Relaxed structures: Mg2CdZnO4

In Mg2CdZnO4, every O atom was replaced by S or Te. Each began in the structure of Mg2CdZnO4, and the atoms and the lattice relaxed within its symmetry.

Mg2CdZnO4 (R3m), relaxed in r2SCAN:
{"group": "R3m", "cell": {"a": 3.063, "c": 30.486}, "sites": [["Cd", "3a", 0, 0, 0.2496], ["Mg", "3a", 0, 0, 0.4957], ["Mg", "3a", 0, 0, 0.7501], ["O", "3a", 0, 0, 0.1229], ["O", "3a", 0, 0, 0.3783], ["O", "3a", 0, 0, 0.632], ["O", "3a", 0, 0, 0.8669], ["Zn", "3a", 0, 0, 0.0044]]}

Mg2CdZnO4 (R3m), relaxed in r2SCAN+D4:
{"group": "R3m", "cell": {"a": 3.054, "c": 30.412}, "sites": [["Cd", "3a", 0, 0, 0.2496], ["Mg", "3a", 0, 0, 0.4957], ["Mg", "3a", 0, 0, 0.7501], ["O", "3a", 0, 0, 0.1229], ["O", "3a", 0, 0, 0.3784], ["O", "3a", 0, 0, 0.6321], ["O", "3a", 0, 0, 0.8668], ["Zn", "3a", 0, 0, 0.0044]]}

Mg2CdZnS4 (R3m), relaxed in r2SCAN:
{"group": "R3m", "cell": {"a": 3.698, "c": 36.348}, "sites": [["Cd", "3a", 0, 0, 0.7491], ["Mg", "3a", 0, 0, 0.2508], ["Mg", "3a", 0, 0, 0.5018], ["S", "3a", 0, 0, 0.1277], ["S", "3a", 0, 0, 0.3702], ["S", "3a", 0, 0, 0.6257], ["S", "3a", 0, 0, 0.8764], ["Zn", "3a", 0, 0, 0.9983]]}

Mg2CdZnS4 (R3m), relaxed in PBEsol:
{"group": "R3m", "cell": {"a": 3.674, "c": 36.078}, "sites": [["Cd", "3a", 0, 0, 0.7489], ["Mg", "3a", 0, 0, 0.251], ["Mg", "3a", 0, 0, 0.5016], ["S", "3a", 0, 0, 0.1273], ["S", "3a", 0, 0, 0.3701], ["S", "3a", 0, 0, 0.6262], ["S", "3a", 0, 0, 0.8764], ["Zn", "3a", 0, 0, 0.9984]]}

Mg2CdZnS4 (R3m), relaxed in r2SCAN+D4:
{"group": "R3m", "cell": {"a": 3.683, "c": 36.204}, "sites": [["Cd", "3a", 0, 0, 0.2509], ["Mg", "3a", 0, 0, 0.4982], ["Mg", "3a", 0, 0, 0.7491], ["S", "3a", 0, 0, 0.1236], ["S", "3a", 0, 0, 0.3743], ["S", "3a", 0, 0, 0.6298], ["S", "3a", 0, 0, 0.8722], ["Zn", "3a", 0, 0, 0.0018]]}

Mg2CdZnTe4 (R3m), unstable to distortion according to a learned potential, relaxed in r2SCAN:
{"group": "R3m", "cell": {"a": 4.188, "c": 41.275}, "sites": [["Cd", "3a", 0, 0, 0.2511], ["Mg", "3a", 0, 0, 0.4991], ["Mg", "3a", 0, 0, 0.7491], ["Te", "3a", 0, 0, 0.124], ["Te", "3a", 0, 0, 0.3733], ["Te", "3a", 0, 0, 0.6287], ["Te", "3a", 0, 0, 0.8739], ["Zn", "3a", 0, 0, 0.0008]]}

Mg2CdZnTe4 (R3m), unstable to distortion according to a learned potential, relaxed in PBEsol:
{"group": "R3m", "cell": {"a": 4.136, "c": 41.036}, "sites": [["Cd", "3a", 0, 0, 0.7486], ["Mg", "3a", 0, 0, 0.2511], ["Mg", "3a", 0, 0, 0.5008], ["Te", "3a", 0, 0, 0.1256], ["Te", "3a", 0, 0, 0.3713], ["Te", "3a", 0, 0, 0.6273], ["Te", "3a", 0, 0, 0.876], ["Zn", "3a", 0, 0, 0.9993]]}
